Relaxed structures: VNiP

Shear strain was applied to VNiP between [001] and [110]. The strain is the decrease of the right angle between them, in hundredths of a radian. Indices refer to the conventional cell of the ordered crystal (F-43m). Only the atoms relaxed in the strained cells.

VNiP (F-43m), +1.2% shear strain between [001] and [110], spin-polarized, relaxed in PBEsol (Quantum ESPRESSO):
{"group": "Cm", "cell": {"a": 6.55, "b": 3.803, "c": 3.803, "beta": 124.81}, "sites": [["Ni", "2a", 0.25, 0.5, 0.2508], ["P", "2a", 0.5, 0, 0.502], ["V", "2a", 0, 0, 0.9972]]}

VNiP (F-43m), +2.4% shear strain between [001] and [110], spin-polarized, relaxed in PBEsol (Quantum ESPRESSO):
{"group": "Cm", "cell": {"a": 6.513, "b": 3.803, "c": 3.804, "beta": 124.35}, "sites": [["Ni", "2a", 0.25, 0.5, 0.2516], ["P", "2a", 0.4999, 0, 0.5039], ["V", "2a", 0.0001, 0, 0.9945]]}

VNiP (F-43m), +3.6% shear strain between [001] and [110], spin-polarized, relaxed in PBEsol (Quantum ESPRESSO):
{"group": "Cm", "cell": {"a": 6.476, "b": 3.803, "c": 3.804, "beta": 123.88}, "sites": [["Ni", "2a", 0.25, 0.5, 0.2524], ["P", "2a", 0.4998, 0, 0.5058], ["V", "2a", 0.0002, 0, 0.9919]]}
